Mg2SnS4 (Fd-3m)

Mg2SnS4 was modelled from Mg2GeO4 (Fd-3m) by replacing Ge by Sn, then replacing O by S.

Structure relaxed by r2SCAN in the program VASP. Also run on that structure: the hybrid HSE06 (VASP). Relaxed separately: PBEsol (VASP).

Computing times, on virtual CPUs of a shared AMD EPYC server
Method | k-points | One run
r2SCAN (VASP) | 4×4×4 | 2.5 min on 2 CPUs
PBEsol (VASP) | 4×4×4 | 98 s on 1 CPU
LAK (VASP) | 4×4×4 | 3.5 min on 4 CPUs
mTASK (VASP) | 4×4×4 | 21 min on 1 CPU
SCAN0 (VASP) | 3×3×3 | 3.7 min on 16 CPUs
HSE06 (VASP) | 2×2×2 | 3 min on 4 CPUs
One run is the wall time to compute the 14-atom cell from scratch, at fixed geometry with those k-points, plus any analysis of its bands, orbitals and charges, which differs between methods. Semilocal runs correct the energies, forces and stresses of HSE06 (VASP) for a coarse k-mesh, and a single run's time leaves them out.

The formation energy's elemental references include the S8 molecule. The HSE06 k-mesh is coarse, which can put its gap about 0.1 eV off.

The crystal is cubic (Fd-3m). Its primitive cell in fractional coordinates:
a, b, c = 7.481, 7.481, 7.481 Å; α, β, γ = 60°, 60°, 60°
S 0.8678 0.8678 0.8678
S 0.3822 0.3822 0.3822
S 0.8534 0.3822 0.3822
S 0.3966 0.8678 0.8678
S 0.8678 0.8678 0.3966
S 0.3822 0.3822 0.8534
S 0.3822 0.8534 0.3822
S 0.8678 0.3966 0.8678
Mg 0.625 0.625 0.625
Mg 0.125 0.625 0.625
Mg 0.625 0.625 0.125
Mg 0.625 0.125 0.625
Sn 0 0 0
Sn 0.25 0.25 0.25

Property | Method and value
Band gap (eV) | r2SCAN gives 0.99, HSE06 gives 1.55, PBEsol gives 0.45
Formation energy (eV/atom) | r2SCAN gives −1.144, PBEsol gives −0.982
Volume per atom (Å³) | r2SCAN gives 21.14, PBEsol gives 20.95
Harmonic-mean electron mass (m_e) | r2SCAN gives 0.159, HSE06 gives 0.169, PBEsol gives 0.099

In r2SCAN the gap is direct; the valence edge is mainly S p; the conduction edge is mainly Sn s, S p and S s. SCAN0 typically makes a semiconductor's gap 0.7 eV too wide. The hybrid SCAN0 in the program VASP disagrees on the band gap, giving 2.44 eV.

A sample of this composition has been made, with a cell that fits Pnma (Wu et al., 2015).

At 0 K, the machine-learned potential MACE-MPA-0 finds no imaginary vibration at the zone centre.